Trigonal Sr3Zn3Bi2AsH3 from first principles

Sr3Zn3Bi2AsH3 was derived from SrZnBiH (P3m1) by replacing 33.3% of the Bi by As in an ordered pattern.

Method
Our DFT code relaxed the cell in HSE06, with our DFT code's soft PAW datasets, plane waves to 420 eV, Gaussian smearing of 0.02 eV. A copy was also relaxed with r2SCAN (our DFT code) and r2SCAN+SOC (our DFT code).

Computing times, on virtual CPUs of a shared AMD EPYC server
Method | k-points | One run
HSE06 (our DFT code) | 4×4×4 | 2 min on 2 CPUs
r2SCAN (our DFT code) | 4×4×4 | 52 s on 1 CPU
r2SCAN+SOC (our DFT code) | 4×4×4 | 64 s on 2 CPUs
MGGAC (VASP) | 4×4×4 | not given
DD-PBE0 (VASP) | 2×2×2 | not given
One run is the wall time to compute the 12-atom cell from scratch, at fixed geometry with those k-points, plus any analysis of its bands, orbitals and charges, which differs between methods. One run of DD-PBE0 (VASP) leaves out the run for its permittivity.

Properties
Property | Method and value
Band gap (eV) | HSE06 gives 1.45, r2SCAN gives 1.17, r2SCAN+SOC gives 0.78
Formation energy (eV/atom) | HSE06 gives −0.653, r2SCAN gives −0.693, r2SCAN+SOC gives −0.679
Volume per atom (Å³) | HSE06 gives 21.40, r2SCAN gives 21.23, r2SCAN+SOC gives 21.20
Harmonic-mean electron mass (m_e) | r2SCAN gives 0.096, r2SCAN+SOC gives 0.083

In HSE06 the gap is direct in this ordered cell. LDA+U in the program VASP disagrees on the volume per atom, giving 19.56 Å³. Local-orbital LDA in the program SIESTA disagrees on the volume per atom, giving 19.68 Å³.

Stability
At 0 K, HSE06 finds no imaginary vibration at the zone centre. Its HSE06 energy of mixing from SrZnBiH and SrZnAsH in the P3m1 structure is +6 meV/atom.

Structure
The crystal is trigonal (R3). Its primitive cell in extended XYZ format, in Å:
12
Lattice="4.4313 0 5.0339 -2.2157 3.8376 5.0339 -2.2157 -3.8376 5.0339" pbc="T T T"
H -2.073 -1.345 5.341
H -0.014 2.715 5.341
H 2.088 -1.37 5.341
Zn -2.023 -1.362 7.056
Zn -0.025 2.767 7.056
Zn 2.048 -1.405 7.056
Sr 4.316 -0.015 4.94
Sr 0.045 0.107 4.94
Sr 0.071 -0.092 9.974
As 0 -2.558 7.851
Bi 2.216 1.279 7.676
Bi -2.216 1.279 7.738